Rb2Tl4TaNbSe8 (P-42m)

This crystal was built from RbTl2NbSe4 (I-42m) by replacing 50% of the Nb by Ta in an ordered pattern.

VASP relaxed the cell in r2SCAN, with PBE PAW potentials (Se, Rb_sv, Nb_sv, Ta_pv, Tl_d), a 450 eV cutoff, Gaussian smearing of 0.02 eV. That geometry also served for the hybrid HSE06 (VASP). A copy was also relaxed with PBEsol (VASP).

Computing times, on virtual CPUs of a shared AMD EPYC server
Method | k-points | One run
r2SCAN (VASP) | 3×3×3 | not given
PBEsol (VASP) | 3×3×3 | not given
SCAN (GPAW) | 3×3×3 | 12 min on 6 CPUs
HSE06 (VASP) | 2×2×2 | not given
RS-DDH (VASP) | 2×2×2 | not given
One run is the wall time to compute the 16-atom cell from scratch, at fixed geometry with those k-points, plus any analysis of its bands, orbitals and charges, which differs between methods. One run of RS-DDH (VASP) leaves out the run for its permittivity.

A machine-learned potential finds that this structure, once disturbed, distorts and gains at least 6 meV per atom. Spin-orbit coupling is left out of the properties listed below, though the crystal holds Tl. Optical values are for the mean permittivity over polarisations, from direct transitions, broadened by 0.1 eV or more, and lack excitons, local fields and phonons. They have a k-mesh of their own (4×4×4), which can leave them a few per cent off. For HSE06 they come from the transitions of r2SCAN, all moved by the difference between the direct gaps, which can jump by a few tenths of an eV where that gap changes its k-point or its bands. The onset of absorption is not the band gap. In tests on known crystals, it was typically 23% too low in PBEsol and 8% too low in r2SCAN, but 9% too high with the hybrid HSE06.

Property | Method and value
Band gap (eV) | r2SCAN gives 2.33, HSE06 gives 2.82, PBEsol gives 1.88
Formation energy (eV/atom) | r2SCAN gives −0.928, PBEsol gives −0.708
Volume per atom (Å³) | r2SCAN gives 33.02, PBEsol gives 31.27
Onset of strong absorption (10 per μm), in eV | r2SCAN gives 2.70, HSE06 gives 3.16, PBEsol gives 2.38

In r2SCAN the gap is direct in this ordered cell; the valence edge is mainly Se p and Tl s; the conduction edge is mainly Nb d.

At 0 K, PBEsol finds a vibration that is very soft or unstable.

The crystal is tetragonal (P-42m). Its primitive cell in fractional coordinates:
a, b, c = 7.945, 7.945, 8.369 Å; α, β, γ = 90°, 90°, 90°
Se 0.8218 0.8218 0.3408
Se 0.321 0.321 0.8413
Se 0.8218 0.1782 0.6592
Se 0.321 0.679 0.1587
Se 0.679 0.679 0.8413
Se 0.1782 0.1782 0.3408
Se 0.1782 0.8218 0.6592
Se 0.679 0.321 0.1587
Rb 0 0 0
Rb 0.5 0.5 0.5
Ta 0 0 0.5
Nb 0.5 0.5 0
Tl 0 0.5 0
Tl 0.5 0 0.5
Tl 0.5 0 0
Tl 0 0.5 0.5